Relaxed structures: TaSiAs

One point defect at a time was put into TaSiAs: Si vacancy; As interstitial; O interstitial. The perfect cell has 24 atoms. Its lattice was held, and the atoms relaxed.

A neutral As interstitial in TaSiAs (P4/nmm), 24-atom cell, relaxed in PBEsol (VASP):
25
Lattice="0 6.9597 0 -6.9597 0 0 3.4798 3.4798 7.8533" pbc="T T T"
Si -5.107 1.678 0.039
Si -5.107 5.282 0.039
Si -6.877 6.96 0.046
Si -3.419 6.96 0.024
Si -1.706 1.608 0.131
Si -3.537 3.48 0.137
Si -1.706 5.352 0.131
As -6.729 3.48 0.197
Ta -5.148 6.96 1.95
Ta -1.703 3.48 2.004
Ta -5.077 3.48 2.146
Ta -1.658 6.96 2.111
As -3.385 1.737 3.126
As 0.065 1.765 3.091
As -3.385 5.223 3.126
As 0.065 5.195 3.091
As 1.769 6.96 4.406
As -1.688 3.48 4.791
As 1.812 3.48 4.897
As -1.679 6.96 4.875
Ta 0.037 5.207 5.915
Ta 0.037 8.713 5.915
Ta -3.402 5.215 5.952
Ta -3.402 8.704 5.952
Si 1.773 6.96 6.588

A neutral O interstitial in TaSiAs (P4/nmm), 24-atom cell, relaxed in PBEsol (VASP):
25
Lattice="0 6.9597 0 -6.9597 0 0 3.4798 3.4798 7.8533" pbc="T T T"
Si -3.488 6.917 0.012
Si -0.008 6.917 0.026
O -0.008 3.437 1.23
Ta -5.113 3.437 2.048
Ta -1.863 3.437 2.048
Ta -5.247 6.917 2.009
Ta -1.729 6.917 2.009
As -3.488 1.668 3.092
As -0.008 1.677 3.147
As -3.488 5.206 3.092
As -0.008 5.197 3.147
As -1.728 3.437 4.795
As 1.712 3.437 4.795
As -1.725 6.917 4.783
As 1.709 6.917 4.783
Ta -3.488 5.133 5.829
Ta -3.488 8.7 5.829
Ta -0.008 5.166 5.855
Ta -0.008 8.668 5.855
Si -3.488 6.917 7.456
Si -1.718 5.155 7.835
Si 1.702 5.155 7.835
Si -0.008 6.917 7.817
Si -1.718 8.679 7.835
Si 1.702 8.679 7.835
